Relaxed structures: LaFeSi2

One point defect at a time was put into LaFeSi2: Fe-on-Si antisite (3-fold site); B interstitial. The perfect cell has 32 atoms. Its lattice was held, and the atoms relaxed.

A neutral Fe-on-Si antisite (3-fold site) in LaFeSi2 (P21/m), 32-atom cell, spin-polarized, relaxed in r2SCAN (doubtful):
32
Lattice="-2.3875 0 -7.931 8.7968 0 -0.0157 4.3984 -8.1762 -0.0078" pbc="T T T"
Si 8.595 -7.181 -7.271
Si -0.201 -3.039 -7.255
Si 4.209 -7.137 -7.216
Si 4.209 -3.083 -7.216
La 2.071 -5.11 -6.307
La 6.502 -5.11 -6.297
La 2.068 -1.026 -6.316
La 6.466 -1.018 -6.324
Fe 3.96 -7.213 -4.883
Fe 8.355 -7.206 -4.878
Fe 3.96 -3.007 -4.883
Fe 8.355 -3.015 -4.878
Si 6.206 -7.16 -4.002
Si 10.62 -7.17 -4.006
Si 4.567 -5.11 -3.977
Si 1.823 -3.05 -3.99
Si 6.206 -3.06 -4.002
Si 8.961 -5.11 -3.949
Si 0.252 -1.017 -3.891
Si 4.65 -1.027 -3.899
Fe 2.422 -5.11 -3.062
Fe 6.807 -5.11 -3.071
Fe 2.496 -1.009 -3.079
Fe 6.894 -1.035 -3.087
La 8.746 -7.146 -1.655
La 8.746 -3.075 -1.655
La 4.31 -7.129 -1.645
La 4.31 -3.091 -1.645
Si 6.597 -5.11 -0.741
Fe 10.971 -5.11 -0.709
Si 6.597 -1.051 -0.744
Si 2.198 -0.993 -0.737

A neutral Fe-on-Si antisite (3-fold site) in LaFeSi2 (P21/m), 32-atom cell, spin-polarized, relaxed in PBEsol:
32
Lattice="-2.36 0 -7.8547 8.7228 0 -0.0237 4.3614 -8.1131 -0.0118" pbc="T T T"
Si 4.193 -7.082 -7.103
Si 8.55 -7.07 -7.148
Si -0.173 -3.072 -7.124
Si 4.193 -3.059 -7.103
La 2.029 -5.071 -6.256
La 6.471 -5.071 -6.273
La 6.428 -1.01 -6.252
La 2.067 -1.018 -6.24
Fe 3.914 -7.116 -4.793
Fe 8.276 -7.099 -4.787
Fe 3.914 -3.025 -4.793
Fe 8.276 -3.042 -4.787
Si 6.137 -7.099 -3.96
Si 10.513 -7.111 -3.976
Si 4.589 -5.071 -3.984
Si 1.79 -3.03 -3.952
Si 6.137 -3.042 -3.96
Si 8.935 -5.071 -3.926
Si 0.232 -1.013 -3.902
Si 4.594 -1.015 -3.914
Fe 2.47 -5.071 -3.089
Fe 6.801 -5.071 -3.104
Fe 2.464 -1.002 -3.078
Fe 6.825 -1.027 -3.09
La 4.25 -7.051 -1.632
La 8.692 -7.09 -1.632
La 4.25 -3.09 -1.632
La 8.692 -3.052 -1.632
Si 6.529 -5.071 -0.786
Fe 10.867 -5.071 -0.786
Si 2.16 -0.984 -0.768
Si 6.521 -1.044 -0.78

A neutral B interstitial in LaFeSi2 (P21/m), 32-atom cell, relaxed in r2SCAN:
33
Lattice="-2.3875 0 -7.931 8.7968 0 -0.0157 4.3984 -8.1762 -0.0078" pbc="T T T"
Si 4.234 -7.156 -7.111
Si 8.633 -7.121 -7.096
Si -0.165 -3.064 -7.104
Si 4.235 -3.099 -7.088
La 2.091 -5.11 -6.263
La 6.49 -5.11 -6.271
La 2.108 -1.022 -6.275
La 6.5 -1.022 -6.262
Fe 3.983 -7.167 -4.781
Fe 8.382 -7.155 -4.77
Fe 3.984 -3.066 -4.762
Fe 8.381 -3.054 -4.789
Si 6.232 -7.143 -3.955
Si 10.614 -7.119 -4.003
Si 6.215 -3.101 -3.995
Si 4.64 -1.022 -3.951
Si 4.647 -5.129 -3.942
Si 9.045 -5.091 -3.949
Si 1.834 -3.077 -3.947
Si 0.338 -1.022 -3.928
Fe 6.983 -1.022 -3.216
Fe 2.5 -5.122 -3.087
Fe 6.898 -5.099 -3.095
Fe 2.501 -1.022 -3.075
B 5.558 -1.022 -2.098
La 4.37 -7.145 -1.624
La 8.708 -7.058 -1.611
La 4.31 -3.162 -1.603
La 8.768 -3.075 -1.632
Si 10.993 -5.128 -0.753
Si 6.594 -5.093 -0.745
Si 2.18 -1.022 -0.722
Si 6.728 -1.022 -0.563

A neutral B interstitial in LaFeSi2 (P21/m), 32-atom cell, relaxed in PBEsol:
33
Lattice="-2.36 0 -7.8547 8.7228 0 -0.0237 4.3614 -8.1131 -0.0118" pbc="T T T"
Si 4.213 -7.103 -7.05
Si 8.578 -7.062 -7.046
Si 4.216 -3.08 -7.034
Si -0.148 -3.038 -7.038
La 2.082 -5.073 -6.21
La 6.443 -5.069 -6.222
La 2.101 -1.014 -6.236
La 6.449 -1.014 -6.222
Fe 8.312 -3.019 -4.752
Fe 3.951 -7.122 -4.74
Fe 8.314 -7.094 -4.748
Fe 3.953 -3.048 -4.736
Si 10.526 -7.072 -3.973
Si 6.165 -3.069 -3.962
Si 6.187 -7.094 -3.929
Si 4.609 -5.095 -3.913
Si 8.97 -5.047 -3.924
Si 1.826 -3.048 -3.917
Si 0.33 -1.014 -3.875
Si 4.604 -1.014 -3.946
Fe 2.48 -5.081 -3.056
Fe 6.841 -5.06 -3.067
Fe 6.905 -1.014 -3.134
Fe 2.504 -1.014 -3.039
B 5.424 -1.014 -2.052
La 4.347 -7.085 -1.606
La 8.641 -6.98 -1.603
La 4.279 -3.161 -1.591
La 8.709 -3.057 -1.618
Si 6.544 -5.052 -0.737
Si 10.906 -5.089 -0.749
Si 2.162 -1.014 -0.719
Si 6.695 -1.014 -0.593
